Relaxed structures: GaAl4As5

In GaAl4As5, every As atom was replaced by P or Sb. Each began in the structure of GaAl4As5, and the atoms and the lattice relaxed within its symmetry.

GaAl4As5 (I-4m2), relaxed in SCAN (VASP):
{"group": "I-4m2", "cell": {"a": 4.01, "c": 28.335}, "sites": [["Al", "4e", 0, 0, 0.2], ["Al", "4e", 0, 0, 0.4001], ["As", "2c", 0, 0.5, 0.25], ["As", "4f", 0, 0.5, 0.0501], ["As", "4f", 0, 0.5, 0.6499], ["Ga", "2a", 0, 0, 0]]}

GaAl4P5 (I-4m2), relaxed in HSE06 (VASP):
{"group": "I-4m2", "cell": {"a": 3.868, "c": 27.332}, "sites": [["Al", "4e", 0, 0, 0.2], ["Al", "4e", 0, 0, 0.4001], ["Ga", "2a", 0, 0, 0], ["P", "2c", 0, 0.5, 0.25], ["P", "4f", 0, 0.5, 0.0501], ["P", "4f", 0, 0.5, 0.6499]]}

GaAl4P5 (I-4m2), relaxed in PBEsol (VASP):
{"group": "I-4m2", "cell": {"a": 3.865, "c": 27.306}, "sites": [["Al", "4e", 0, 0, 0.1999], ["Al", "4e", 0, 0, 0.4003], ["Ga", "2a", 0, 0, 0], ["P", "2c", 0, 0.5, 0.25], ["P", "4f", 0, 0.5, 0.0497], ["P", "4f", 0, 0.5, 0.6498]]}

GaAl4P5 (I-4m2), relaxed in SCAN (VASP):
{"group": "I-4m2", "cell": {"a": 3.866, "c": 27.27}, "sites": [["Al", "4e", 0, 0, 0.2], ["Al", "4e", 0, 0, 0.4001], ["Ga", "2a", 0, 0, 0], ["P", "2c", 0, 0.5, 0.25], ["P", "4f", 0, 0.5, 0.0501], ["P", "4f", 0, 0.5, 0.65]]}

GaAl4Sb5 (I-4m2), relaxed in HSE06 (VASP):
{"group": "I-4m2", "cell": {"a": 4.363, "c": 30.776}, "sites": [["Al", "4e", 0, 0, 0.1999], ["Al", "4e", 0, 0, 0.4003], ["Ga", "2a", 0, 0, 0], ["Sb", "2c", 0, 0.5, 0.25], ["Sb", "4f", 0, 0.5, 0.0497], ["Sb", "4f", 0, 0.5, 0.6498]]}

GaAl4Sb5 (I-4m2), relaxed in PBEsol (VASP):
{"group": "I-4m2", "cell": {"a": 4.36, "c": 30.715}, "sites": [["Al", "4e", 0, 0, 0.1998], ["Al", "4e", 0, 0, 0.4005], ["Ga", "2a", 0, 0, 0], ["Sb", "2c", 0, 0.5, 0.25], ["Sb", "4f", 0, 0.5, 0.0494], ["Sb", "4f", 0, 0.5, 0.6496]]}

GaAl4Sb5 (I-4m2), relaxed in SCAN (VASP):
{"group": "I-4m2", "cell": {"a": 4.361, "c": 30.758}, "sites": [["Al", "4e", 0, 0, 0.1998], ["Al", "4e", 0, 0, 0.4005], ["Ga", "2a", 0, 0, 0], ["Sb", "2c", 0, 0.5, 0.25], ["Sb", "4f", 0, 0.5, 0.0495], ["Sb", "4f", 0, 0.5, 0.6497]]}

GaAl4P5 (I-4m2), held on the lattice of GaAl4As5, relaxed in HSE06 (VASP):
{"group": "I-4m2", "cell": {"a": 4.016, "c": 28.353}, "sites": [["Al", "4e", 0, 0, 0.2], ["Al", "4e", 0, 0, 0.4], ["Ga", "2a", 0, 0, 0], ["P", "2c", 0, 0.5, 0.25], ["P", "4f", 0, 0.5, 0.0502], ["P", "4f", 0, 0.5, 0.65]]}

GaAl4P5 (I-4m2), held on the lattice of GaAl4As5, relaxed in PBEsol (VASP):
{"group": "I-4m2", "cell": {"a": 4.017, "c": 28.361}, "sites": [["Al", "4e", 0, 0, 0.1999], ["Al", "4e", 0, 0, 0.4002], ["Ga", "2a", 0, 0, 0], ["P", "2c", 0, 0.5, 0.25], ["P", "4f", 0, 0.5, 0.05], ["P", "4f", 0, 0.5, 0.6499]]}

GaAl4P5 (I-4m2), held on the lattice of GaAl4As5, relaxed in SCAN (VASP):
{"group": "I-4m2", "cell": {"a": 4.01, "c": 28.335}, "sites": [["Al", "4e", 0, 0, 0.1999], ["Al", "4e", 0, 0, 0.4001], ["Ga", "2a", 0, 0, 0], ["P", "2c", 0, 0.5, 0.25], ["P", "4f", 0, 0.5, 0.0502], ["P", "4f", 0, 0.5, 0.6499]]}
